Orthorhombic SnGeSeTe from first principles

The starting structure is that of GeTe (R3m), with 1/2 of the Ge replaced by Sn and 1/2 of the Te replaced by Se in one ordered arrangement.

Method
We optimised the atoms and lattice with plane-wave PBEsol in GPAW, keeping the symmetry. For comparison we relaxed it with the machine-learned potential PET-MAD-S 1.6, r2SCAN (VASP) and PBE (VASP).

Computing times, on virtual CPUs of a shared server
Method | k-points | One run
PBEsol (GPAW) | 7×7×5 | 72 s on 2 CPUs
PBE (VASP) | 7×7×5 | not given
r2SCAN (VASP) | 7×7×5 | not given
HSE06 (VASP) | 4×4×3 | not given
PET-MAD-S 1.6 | n/a | under 1 s on 1 CPU
One run is the wall time to compute the 4-atom cell from scratch, at fixed geometry with those k-points, plus any analysis of its bands, orbitals and charges, which differs between methods.

Structure
The crystal is orthorhombic (Pmm2). Its primitive cell in POSCAR format:
SnGeSeTe
1.0
0 0 4.4542
4.1534 0 0
0 5.9105 0
Ge Se Sn Te
1 1 1 1
Direct
0.0519 0 0.0105
0.4268 0.5 0.0105
0.4776 0.5 0.5105
0.9597 0 0.5105

Sn has 2 Se at 2.96 and 4 Te at 2.99 to 3.10 Å; Ge has 4 Se at 2.66 to 3.47 and 2 Te at 2.98 Å.

Stability
The polar vibrations of monochalcogenides of Ge, Sn or Pb are sensitive to the pseudopotential, the basis and, with a narrow gap or none, the k-mesh. Under one functional, two programs can differ on them by tens of cm⁻¹, and even on whether the cell is stable, so a difference between methods needn't come from the functional. At 0 K, PBEsol finds no imaginary vibration at the zone centre, though PBE finds almost no stiffness against one strain.

Properties
Property | PBEsol | PET-MAD-S 1.6 | r2SCAN | PBE
Formation energy (eV/atom) | −0.208 | −0.177 | n/a | −0.222
Volume per atom (Å³) | 27.34 | 28.86 | 28.82 | 29.35
Bulk modulus (GPa) | 43 | n/a | n/a | n/a
Shear modulus (GPa) | 23 | n/a | n/a | n/a
Debye temperature from elasticity (K) | 215 | n/a | n/a | n/a
Highest TO phonon at Γ (cm⁻¹) | 158 | 170 | 179 | 165

It has no band gap in PBEsol.